GaB4N3P2 (Imm2)

This crystal was modelled from AlB4N3P2 (Imm2; itself made from BN by substitution) by replacing Al by Ga.

How was it computed?
We optimised the atoms and lattice with plane-wave PBEsol in our DFT code, keeping the symmetry. We then ran the hybrid HSE06 (our DFT code) on the result. For comparison we relaxed it with the machine-learned potential PET-MAD-S 1.6.

Computing times, on virtual CPUs of a shared AMD EPYC server
Method | k-points | One run
PBEsol (our DFT code) | 9×9×9 | 43 s on 1 CPU
r2SCAN (our DFT code) | 9×9×9 | 75 s on 1 CPU
MS0 (VASP) | 9×9×9 | not given
HSE06 (our DFT code) | 5×5×5 | 62 s on 1 CPU
PBE0 (our DFT code) | 5×5×5 | 67 s on 1 CPU
PET-MAD-S 1.6 | n/a | under 1 s on 1 CPU
One run is the wall time to compute the 10-atom cell from scratch, at fixed geometry with those k-points, plus any analysis of its bands, orbitals and charges, which differs between methods.

The formation energy's elemental references include orthorhombic P.

Where are the atoms?
The crystal is orthorhombic (Imm2). Its primitive cell in extended XYZ format, in Å:
10
Lattice="-2.9824 0 0 0 0 -4.2004 1.4912 -7.3836 -2.1002" pbc="T T T"
B 0 -1.537 -4.011
B -1.491 -3.209 -2.154
B 0 -4.175 -4.254
B -1.491 -5.846 -1.911
N 0 -2.99 -3.137
N -1.491 -4.394 -5.237
N 0 0 -3.434
Ga -1.491 0 -2.292
P -1.491 -1.723 -0.961
P 0 -5.66 -3.062

What is known of its stability?
At 0 K, PBEsol finds no imaginary vibration at the zone centre, though r2SCAN in our DFT code finds it unstable, with imaginary vibration at the zone centre (down to 52i cm⁻¹).

What does the calculation predict?
Band gap (eV): PBEsol gives 0.82, HSE06 gives 1.80
Formation energy (eV/atom): PBEsol gives −0.252, PET-MAD-S 1.6 gives −0.246
Volume per atom (Å³): PBEsol gives 9.25, PET-MAD-S 1.6 gives 9.44
Bulk modulus (GPa): PBEsol gives 206

In PBEsol the gap is direct; the valence edge is mainly P p, N p and B p; the conduction edge is mainly B p and N s. PBE0 typically makes a semiconductor's gap 0.5 eV too wide. The hybrid PBE0 in our DFT code disagrees on the band gap, giving 2.52 eV. The cohesive energies that follow leave out zero-point motion and spin-orbit coupling. Auxiliary-field quantum Monte Carlo (AFQMC, in our DFT code with VASP) gives a cohesive energy of 5.12 ± 0.07 eV/atom at the PBEsol geometry, while PBEsol gives 5.64, r2SCAN gives 5.08, Hartree-Fock gives 2.96 and the RPA on Hartree-Fock's orbitals gives 4.70.